Na2La2Mn3O10 (I4/mmm)

The starting structure is that of K2La2Ti3O10 (I4/mmm), with Ti replaced by Mn, and K replaced by Na.

VASP relaxed the atoms and the lattice in PBE+U, with PBE PAW potentials (O, Na_pv, Mn_pv, La), a 520 eV cutoff, Gaussian smearing of 0.05 eV, U = 3.9 eV on Mn d and 6×6×6 k-points along the computed cell's own vectors. r2SCAN was run once at that geometry, with no U, from the same starting spins. The spins are collinear and spin–orbit coupling is left out, so no moment has an orbital part. An atom's moment is the part within a sphere round it, so the atoms' moments needn't add up to the cell's. In a test, such moments on V to Ni lay typically 0.2 to 0.4 μB from measured ordered moments. In a test, a search of spin orders like the one below ended with antiparallel spins for three in four known antiferromagnets, and with parallel ones for seven in eight ferromagnets.

Computing times, on virtual CPUs of a shared server
Method | k-points | Work | Runs | Total CPU time
PBE+U (VASP) | 6×6×6 | 1 cell of 17 atoms, relaxed | 6 | 6.4 h
r2SCAN (VASP) | 6×6×6 | 1 cell of 17 atoms, fixed geometry | 1 | 86 min
A total includes any relaxation, mostly from another method's geometry, and further runs for band edges, spin states, other properties or references, whose cells and meshes can differ.

In a metal, r2SCAN tends to overstate moments. The PBE+U formation energy is against the pure elements, each relaxed by the same method but with no U on Mn. It includes the fitted corrections of Wang et al. (2021) that the Materials Project uses: −0.687 eV for each O and −1.668 eV for each Mn. In a test on known compounds, such values lay typically 0.05 eV per atom from measured enthalpies, and over 0.18 in one case of ten. It doesn't show whether the crystal is stable against other compounds.

The crystal is tetragonal (I4/mmm). Its 17-atom cell in fractional coordinates:
a, b, c = 3.814, 3.814, 14.313 Å; α, β, γ = 97.66°, 82.34°, 90°
O 0.7915 0.2085 0.417
O 0.2085 0.7915 0.583
O 0.3658 0.1342 0.2683
O 0.8658 0.6342 0.2683
O 0.6342 0.8658 0.7317
O 0.1342 0.3658 0.7317
O 0.9319 0.0681 0.1362
O 0 0.5 0
O 0.5 0 0
O 0.0681 0.9319 0.8638
Na 0.2906 0.7094 0.4187
Na 0.7094 0.2906 0.5813
Mn 0.1463 0.8537 0.7073
Mn 0.8537 0.1463 0.2927
Mn 0 0 0
La 0.4267 0.5733 0.1466
La 0.5733 0.4267 0.8534

Spin moments in μB, in the same order of atoms:
PBE+U: −0.07 −0.07 −0.07 −0.07 −0.07 −0.07 −0.04 −0.03 −0.03 −0.04 0.00 0.00 3.03 3.03 3.24 0.02 0.02
r2SCAN: 0.10 0.10 0.00 0.00 0.00 0.00 0.01 0.04 0.04 0.01 0.00 0.00 2.72 2.72 2.94 0.02 0.02

Net spin moment of the 17-atom cell: PBE+U gives 9.00 μB, r2SCAN gives 9.00 μB
Formation energy: PBE+U gives −2.474 eV/atom
Volume: PBE+U gives 12.03 Å³ per atom

In PBE+U the state given has parallel spins, and no gap or one of under 0.1 eV. Its spins started with sizes of 5 μB on Mn. The crystal was first relaxed from a start with parallel spins, and two other patterns of signs were then tried at that geometry. The first state is the one given. The nearest other had antiparallel spins that don't cancel, with a net moment of 2.53 μB for this cell, and lay 3 meV per atom of Mn above it. So small a difference leaves the true order open. The relaxation kept the symmetry of the atoms and their starting spins. Any distortions of under 0.02 Å were then averaged out.